KAuZrS3 (Cmcm)

This crystal was derived from KCuZrS3 (Cmcm) by replacing Cu by Au.

PBE: plane-wave DFT (VASP), gave the structure
PET-OMAD-S+D3(BJ): machine-learned potential, relaxed for itself
LAK: meta-GGA DFT (VASP), at the PBE geometry

Computing times, on virtual CPUs of a shared server
Method | k-points | One run
PBE (VASP) | 6×6×3 | 5.6 min on 1 CPU
LAK (VASP) | 6×6×3 | 6.3 min on 8 CPUs
PET-OMAD-S+D3(BJ) | n/a | under 1 s on 1 CPU
One run is the wall time to compute the 12-atom cell from scratch, at fixed geometry with those k-points, plus any analysis of its bands, orbitals and charges, which differs between methods.

A machine-learned potential finds that this structure, once disturbed, distorts and gains at least 29 meV per atom. The formation energy's elemental references include the S8 molecule.

Band gap (eV): PBE gives 0.67, LAK gives 1.02
Formation energy (eV/atom): PBE gives −1.107, PET-OMAD-S+D3(BJ) gives −1.255
Volume per atom (Å³): PBE gives 23.64, PET-OMAD-S+D3(BJ) gives 20.65
Bulk modulus (GPa): PET-OMAD-S+D3(BJ) gives 48
Harmonic-mean hole mass (m_e): PBE gives 0.62

In PBE the valence edge is mainly S p and Au d; the conduction edge is mainly Zr d.

At 0 K, PET-OMAD-S+D3(BJ) finds it unstable, with imaginary vibration at the zone centre (down to 25i cm⁻¹).

The crystal is orthorhombic (Cmcm). Its primitive cell in extended XYZ format, in Å:
12
Lattice="0 0 3.8468 0 7.3461 1.9234 -10.039 0 0" pbc="T T T"
S -2.51 6.462 1.923
S -7.529 0.884 3.847
S -5.294 5.576 3.847
S -9.765 5.576 3.847
S -0.274 1.77 1.923
S -4.745 1.77 1.923
K -2.51 3.837 3.847
K -7.529 3.509 1.923
Au -2.51 0.935 1.923
Au -7.529 6.411 3.847
Zr 0 0 0
Zr -5.019 0 0

Zr has 6 S at 2.63 to 2.66 Å.